CoPd3Ni (Cm)

This crystal was derived from Rh4Ni (I4/m) by replacing 75% of the Rh by Pd in an ordered pattern, then replacing Rh by Co.

How was it computed?
VASP relaxed the cell in PBEsol, with PBE PAW potentials (Co, Ni, Pd), a 450 eV cutoff, Gaussian smearing of 0.1 eV. A copy was also relaxed with the machine-learned potential MACE-MPA-0.

Computing times, on virtual CPUs of a shared AMD EPYC server
Method | k-points | One run
PBEsol (VASP) | 12×12×12 | not given
MACE-MPA-0 | n/a | under 1 s on 1 CPU
PBEsol+DMFT (w2dynamics) | 10×10×10 | 22 min on 16 CPUs
One run is the wall time to compute the 5-atom cell from scratch, at fixed geometry with those k-points, plus any analysis of its bands, orbitals and charges, which differs between methods. DMFT's k-points and times are for primitive cells, which can have fewer atoms, and one run covers its bands and all the iterations of its loop.

The density of states is a broadened average over interpolated bands, and can be 20% or more from the value at the Fermi level itself. Bulk CoPd3Ni was computed with parallel spins. At its relaxed geometry under PBEsol, one antiparallel start ends about 85 meV per magnetic atom higher, and no other order was tried.

Where are the atoms?
The crystal is monoclinic (Cm). Its primitive cell in extended XYZ format, in Å:
5
Lattice="-2.9154 2.975 1.864 2.9154 -2.975 1.864 2.9461 3.0055 -1.864" pbc="T T T"
Ni 0.043 5.96 0
Co 2.34 1.225 0
Pd 0.649 1.795 1.864
Pd 1.19 3.593 0
Pd 1.701 -0.582 1.864

What is known of its stability?
At 0 K, MACE-MPA-0 finds no imaginary vibration in a supercell of 40 atoms. In PBEsol it is unstable against its elements.

What does the calculation predict?
Formation energy (eV/atom): PBEsol gives 0.047, MACE-MPA-0 gives 0.042
Spin moment per atom (μB): PBEsol gives 0.73
Volume per atom (Å³): PBEsol gives 13.07, MACE-MPA-0 gives 13.83
Bulk modulus (GPa): MACE-MPA-0 gives 172
Density of states at E_F (states/eV per atom): PBEsol gives 1.19

It has no band gap in PBEsol, and the states at the Fermi level are mainly Pd d, Co d and Ni d. Dynamical mean-field theory (PBEsol+DMFT in w2dynamics; U = 7.3 eV and J = 0.88 eV on Co d; U = 8.5 eV and J = 0.93 eV on Ni d; U = 5.1 eV and J = 0.7 eV on Pd d) describes the paramagnet at 600 K. Such results depend on U and J. The paramagnet is a bad metal, in which d electrons of Co scatter too strongly to form quasiparticles, so it has no mass enhancement. It has unscreened d moments of up to 1.9 μB.